Nb6As5P (P-62m)

This crystal was derived from MoP (P-6m2) by replacing 83.3% of the P by As in an ordered pattern, then replacing Mo by Nb.

How was it computed?
We optimised the atoms and lattice with plane-wave r2SCAN in our DFT code, keeping the symmetry. For comparison we relaxed it with PBEsol (our DFT code), the machine-learned potential MACE-MPA-0 and MS0 (VASP).

Computing times, on virtual CPUs of a shared AMD EPYC server
Method | k-points | One run
r2SCAN (our DFT code) | 7×7×5 | 71 s on 1 CPU
PBEsol (our DFT code) | 7×7×5 | 41 s on 1 CPU
SCAN (VASP) | 7×7×5 | not given
MS0 (VASP) | 7×7×5 | not given
MACE-MPA-0 | n/a | under 1 s on 1 CPU
PBEsol+DMFT (w2dynamics) | 6×6×6 | not given
One run is the wall time to compute the 12-atom cell from scratch, at fixed geometry with those k-points, plus any analysis of its bands, orbitals and charges, which differs between methods. DMFT's k-points and times are for primitive cells, which can have fewer atoms, and one run covers its bands and all the iterations of its loop.

The formation energy's elemental references include orthorhombic P. MS0 is the first meta-GGA “made simple”. The density of states is a broadened average over interpolated bands, and can be 20% or more from the value at the Fermi level itself.

Where are the atoms?
The crystal is hexagonal, P-62m (No. 189), with a = 5.914 Å, c = 6.870 Å. Its sites are As 2d (1/3, 2/3, 1/2), 2c (1/3, 2/3, 0), 1b (0, 0, 1/2); P 1a (0, 0, 0); Nb 6i (0, 0.6722, 0.247).

What is known of its stability?
At 0 K, r2SCAN finds no imaginary vibration at the zone centre.

What does the calculation predict?
Property | r2SCAN | PBEsol | MACE-MPA-0 | MS0
Formation energy (eV/atom) | −0.840 | −0.802 | −0.727 | −0.766
Volume per atom (Å³) | 17.34 | 16.87 | 17.16 | 17.01
Bulk modulus (GPa) | n/a | n/a | 164 | n/a
Density of states within 0.4 eV of E_F (states/eV per atom) | 0.28 | 0.31 | n/a | 0.27
Highest phonon at Γ (cm⁻¹) | 338 | 347 | 274 | n/a

It has no band gap in r2SCAN, and the states at the Fermi level are mainly Nb d. Dynamical mean-field theory (PBEsol+DMFT in w2dynamics; U = 3 eV and J = 0.48 eV on Nb d; a static U of 2 eV on As p and 2 eV on P p) describes the paramagnet at 600 K. Such results depend on U and J, and some true Mott insulators stay metals. The paramagnet is a Fermi liquid. It has a mass enhancement of 1.1 and no large unscreened d moment.